Relaxed structures: RuCoSi2

Films of RuCoSi2 with (100) faces were cut to different thicknesses. Each has the bulk's composition, and bare surfaces. The in-plane lattice was held at the bulk's, and all atoms relaxed.

RuCoSi2 (P21), spin-polarized, relaxed in PBE (VASP):
{"group": "P2_1", "cell": {"a": 4.608, "b": 4.611, "c": 4.612, "beta": 90.34}, "sites": [["Co", "2a", 0.1106, 0.1362, 0.1338], ["Ru", "2a", 0.3783, 0.3622, 0.6432], ["Si", "2a", 0.0946, 0.6591, 0.3275], ["Si", "2a", 0.4084, 0.8425, 0.8463]]}

The (100) surface of RuCoSi2 (P21), 4.6 Å film, spin-polarized, relaxed in PBE (VASP):
8
Lattice="4.6104 0 0 0 4.612 0 0 0 16.7637" pbc="T T F"
Si 0.703 3.809 6.7
Ru 2.974 3.03 6.788
Si 1.576 1.44 7.78
Co 3.968 0.684 7.859
Co 1.663 3.983 8.905
Si 3.881 3.228 8.984
Ru 0.669 1.637 9.975
Si 3.008 0.858 10.064

The (100) surface of RuCoSi2 (P21), 9.2 Å film, spin-polarized, relaxed in PBE (VASP):
16
Lattice="4.6104 0 0 0 4.612 0 0 0 21.3715" pbc="T T F"
Ru 2.897 3.054 6.745
Si 0.651 3.841 6.681
Si 1.604 1.437 7.823
Co 3.992 0.654 7.974
Si 3.855 3.086 8.835
Co 1.68 4.036 8.963
Ru 0.69 1.693 10.112
Si 3.073 0.763 10.241
Si 0.768 3.931 11.13
Ru 2.995 3.002 11.259
Co 3.985 0.659 12.408
Si 1.55 1.609 12.537
Co 1.687 4.041 13.397
Si 3.909 3.258 13.548
Ru 0.592 1.64 14.627
Si 2.956 0.853 14.69

The (100) surface of RuCoSi2 (P21), 13.8 Å film, spin-polarized, relaxed in PBE (VASP):
24
Lattice="4.6104 0 0 0 4.612 0 0 0 25.9793" pbc="T T F"
Ru 2.895 3.056 6.741
Si 0.649 3.847 6.678
Si 1.599 1.449 7.834
Co 3.993 0.659 7.973
Si 3.853 3.09 8.83
Co 1.673 4.039 8.956
Ru 0.673 1.689 10.121
Si 3.067 0.76 10.252
Si 0.734 3.945 11.117
Ru 2.958 3.009 11.255
Co 3.988 0.665 12.483
Si 1.578 1.56 12.544
Si 3.884 3.162 13.436
Co 1.683 4.057 13.497
Ru 0.653 1.713 14.724
Si 3.04 0.777 14.863
Si 0.762 3.962 15.727
Ru 2.979 3.033 15.859
Co 3.979 0.683 17.023
Si 1.548 1.633 17.15
Co 1.687 4.064 18.007
Si 3.905 3.273 18.145
Ru 0.59 1.666 19.239
Si 2.954 0.875 19.302
